La2RuSe (P4/mmm)

La2RuSe was derived from La2PtSe (P4/mmm) by replacing Pt by Ru.

Our DFT code relaxed the cell in r2SCAN, with our DFT code's soft PAW datasets, plane waves to 500 eV, Gaussian smearing of 0.1 eV. A copy was also relaxed with the hybrid HSE06 (our DFT code), PBEsol (our DFT code) and the machine-learned potential MACE-MPA-0.

Computing times, on virtual CPUs of a shared AMD EPYC server
Method | k-points | One run
r2SCAN (our DFT code) | 9×9×6 | 26 s on 1 CPU
r2SCAN (GPAW) | 9×9×6 | not given
PBEsol (our DFT code) | 9×9×6 | 22 s on 1 CPU
r2SCAN+SOC (our DFT code) | 9×9×6 | 57 s on 1 CPU
mBEEF (VASP) | 9×9×6 | not given
HSE06 (our DFT code) | 7×7×5 | 48 s on 2 CPUs
MACE-MPA-0 | n/a | under 1 s on 1 CPU
PBEsol+DMFT (w2dynamics) | 10×10×8 | not given
One run is the wall time to compute the 4-atom cell from scratch, at fixed geometry with those k-points, plus any analysis of its bands, orbitals and charges, which differs between methods. DMFT's k-points and times are for primitive cells, which can have fewer atoms, and one run covers its bands and all the iterations of its loop.

A machine-learned potential finds that this structure, once disturbed, distorts and gains at least 67 meV per atom. HSE06 tends to make a metal's bands too wide and its moments too large, so a GGA is often nearer to measurement. The density of states is a broadened average over interpolated bands, and can be 20% or more from the value at the Fermi level itself.

The crystal is tetragonal (P4/mmm). Its primitive cell in POSCAR format:
La2RuSe
1.0
4.2779 0 0
0 4.2779 0
0 0 5.8835
Se La Ru
1 2 1
Direct
0.5 0.5 0
0 0 0
0.5 0.5 0.5
0 0 0.5

At 0 K, PBEsol finds it unstable, with imaginary vibration at the zone centre (down to 110i cm⁻¹).

Property | Method and value
Formation energy (eV/atom) | r2SCAN gives −1.103, HSE06 gives −1.070, PBEsol gives −0.909, MACE-MPA-0 gives −0.969
Volume per atom (Å³) | r2SCAN gives 26.92, HSE06 gives 26.75, PBEsol gives 25.66, MACE-MPA-0 gives 27.17
Bulk modulus (GPa) | HSE06 gives 69, PBEsol gives 75, MACE-MPA-0 gives 66
Density of states at E_F (states/eV per atom) | r2SCAN gives 0.44, HSE06 gives 0.31, PBEsol gives 0.50
Shear modulus (GPa) | HSE06 gives 31, PBEsol gives 31, MACE-MPA-0 gives 24
Highest phonon at Γ (cm⁻¹) | HSE06 gives 209, PBEsol gives 210, MACE-MPA-0 gives 171

It has no band gap in r2SCAN. It has none in HSE06 either. WC in the program GPAW has no result, as it didn't converge within the allowed steps. Dynamical mean-field theory (PBEsol+DMFT in w2dynamics; U = 4.7 eV and J = 0.62 eV on Ru d; a static U of 3 eV on Se p; no 4f states) describes the paramagnet at 600 K. Such results depend on U and J, and some true Mott insulators stay metals. The paramagnet is a Fermi liquid. It has a mass enhancement of 1.3 and no large unscreened d moment.